Relaxed structures: Co2Pd

The amount of Ni in Co2Pd was varied, by putting it in place of one Co atom in cells of 27, 15 and 6 atoms. In each cell the atoms and the lattice relaxed.

Ni substituting for Co in Co2Pd (Immm), 10% Ni, spin-polarized, relaxed in PBEsol (Quantum ESPRESSO):
15
Lattice="-3.8968 -1.7417 -3.9713 -3.8968 -1.7417 3.9713 -5.195 3.4817 0" pbc="T T T"
Co -9.088 1.739 -2.552
Co -10.41 -0.003 -1.414
Co -7.783 0.005 -1.416
Co -5.195 -0.001 -1.434
Co -2.608 -0.006 -1.416
Pd -9.092 -1.742 -0.007
Pd -6.493 -1.744 0.004
Pd -9.09 1.738 0
Pd -6.496 1.742 0
Pd -3.897 1.743 0.004
Co -10.394 0 1.419
Co -7.79 0.002 1.426
Ni -5.195 -0.001 1.403
Co -2.601 -0.003 1.426
Co -9.073 1.742 2.558

Ni substituting for Co in Co2Pd (Immm), 25% Ni, spin-polarized, relaxed in PBEsol (Quantum ESPRESSO):
6
Lattice="2.6044 3.4739 0 2.6068 -3.4757 0 -1.3022 -1.7369 -3.9686" pbc="T T T"
Pd 0 0 -3.959
Ni 1.303 -1.738 -2.567
Co 1.302 1.737 -2.538
Co 0 0 -1.407
Co 2.606 -0.001 -1.424
Pd 1.303 -1.738 -0.011
